Computed properties of Au2ZnSnS4 (P-42c)

This crystal was derived from Cu2ZnSnS4 (P-42c) by replacing Cu by Au.

VASP relaxed the cell in r2SCAN, with PBE PAW potentials (S, Zn, Sn_d, Au), a 520 eV cutoff, Gaussian smearing of 0.02 eV. That geometry also served for the hybrid HSE06 (VASP). A copy was also relaxed with PBEsol (VASP).

Computing times, on virtual CPUs of a shared Intel Xeon server
Method | k-points | One run
r2SCAN (VASP) | 4×4×2 | not given
r2SCAN (GPAW) | 4×4×2 | 16 min on 8 CPUs
PBEsol (VASP) | 4×4×2 | not given
mBEEF (VASP) | 4×4×2 | not given
HSE06 (VASP) | 2×2×1 | not given
One run is the wall time to compute the 16-atom cell from scratch, at fixed geometry with those k-points, plus any analysis of its bands, orbitals and charges, which differs between methods.

A machine-learned potential finds that this structure, once disturbed, distorts and gains at least 62 meV per atom. The formation energy's elemental references include the S8 molecule.

The crystal is tetragonal (P-42c). Its primitive cell in extended XYZ format, in Å:
16
Lattice="5.718 0 0 0 5.718 0 0 0 11.0432" pbc="T T T"
S 1.513 1.456 6.857
S 1.456 4.205 4.187
S 4.205 4.262 6.857
S 4.262 1.513 4.187
S 1.513 4.262 9.708
S 1.456 1.513 1.335
S 4.205 1.456 9.708
S 4.262 4.205 1.335
Au 2.859 0 2.761
Au 0 2.859 8.282
Au 0 0 0
Au 0 0 5.522
Zn 2.859 2.859 0
Zn 2.859 2.859 5.522
Sn 0 2.859 2.761
Sn 2.859 0 8.282

Zn has 4 S at 2.36 Å; Sn has 4 S at 2.44 Å; Au has 4 S at 2.49 to 2.51 Å.

Property | Method and value
Band gap (eV) | r2SCAN gives 0.00, HSE06 gives 0.44, PBEsol gives 0.00
Formation energy (eV/atom) | r2SCAN gives −0.313, PBEsol gives −0.248
Volume per atom (Å³) | r2SCAN gives 22.57, PBEsol gives 22.09

It has no band gap in r2SCAN.

At 0 K, the machine-learned potential MACE-MPA-0 finds it unstable, with imaginary vibration at the zone centre (down to 31i cm⁻¹).